Relaxed structures: CPb3

Biaxial strain was applied to CPb3 in the (001) plane. Positive strain is tensile. The atoms and the rest of the lattice relaxed, so that the only stress is the imposed one.

CPb3 (P-4m2), +1% biaxial strain in the (001) plane, relaxed in PBEsol (VASP):
{"group": "P-4m2", "cell": {"a": 3.598, "c": 8.409}, "sites": [["C", "1a", 0, 0, 0], ["Pb", "1c", 0.5, 0.5, 0.5], ["Pb", "2g", 0, 0.5, 0.8345]]}

CPb3 (P-4m2), +2% biaxial strain in the (001) plane, relaxed in PBEsol (VASP):
{"group": "P-4m2", "cell": {"a": 3.634, "c": 8.338}, "sites": [["C", "1a", 0, 0, 0], ["Pb", "1c", 0.5, 0.5, 0.5], ["Pb", "2g", 0, 0.5, 0.8344]]}

CPb3 (P-4m2), +3% biaxial strain in the (001) plane, relaxed in PBEsol (VASP):
{"group": "P-4m2", "cell": {"a": 3.669, "c": 8.265}, "sites": [["C", "1a", 0, 0, 0], ["Pb", "1c", 0.5, 0.5, 0.5], ["Pb", "2g", 0, 0.5, 0.8342]]}

CPb3 (P-4m2), +3% biaxial strain in the (001) plane, other dimensions held, relaxed in PBEsol (VASP):
{"group": "P-4m2", "cell": {"a": 3.669, "c": 8.472}, "sites": [["C", "1a", 0, 0, 0], ["Pb", "1c", 0.5, 0.5, 0.5], ["Pb", "2g", 0, 0.5, 0.8368]]}
